Relaxed structures: CdHg5S6

The amount of Al in CdHg5S6 was varied, by putting it in place of one Hg atom (site 3 of 5) in cells of 24 and 12 atoms. In each cell the atoms and the lattice relaxed.

Al substituting for Hg (site 3 of 5) in CdHg5S6 (Pm), 10% Al, relaxed in PBE:
24
Lattice="-7.2729 4.2276 -0.0218 7.2729 4.2276 0.0218 -0.0307 -4.2276 -10.3353" pbc="T T T"
Hg -3.694 -2.079 -10.31
Hg -3.694 2.079 -10.31
S -0.069 0 -7.807
S -3.77 1.919 -7.644
S 3.503 2.309 -7.622
S 0.175 4.228 -7.637
Cd -1.23 -2.083 -6.875
Cd -1.23 2.083 -6.875
Al 2.4 4.228 -6.878
Hg 2.274 0 -6.808
S 2.435 4.228 -4.574
S 2.464 0 -4.286
S -1.232 2.107 -4.332
S 6.04 2.121 -4.311
Hg -6.057 2.105 -3.54
Hg 1.216 2.123 -3.518
Hg -2.373 4.228 -3.413
Hg 4.872 4.228 -3.356
S 1.222 2.118 -0.92
S 1.222 6.337 -0.92
S -2.427 4.228 -0.85
S 4.819 4.228 -0.758
Hg -7.235 4.228 -0.06
Hg 0.03 4.228 -0.085

Al substituting for Hg (site 3 of 5) in CdHg5S6 (Pm), 20% Al, relaxed in PBE:
12
Lattice="0 -4.1672 0 -7.3069 0 0.0444 0.0629 0 -10.3415" pbc="T T T"
Hg -3.63 -2.084 -10.283
S -7.058 0 -7.632
S -3.82 -2.084 -7.516
Cd -1.131 -2.084 -6.846
Al -4.888 0 -6.817
S -4.823 0 -4.555
S -1.231 -2.084 -4.329
Hg -6.079 -2.084 -3.518
Hg -2.399 0 -3.336
S -6.054 -2.084 -0.933
S -2.431 0 -0.758
Hg -7.257 0 -0.045
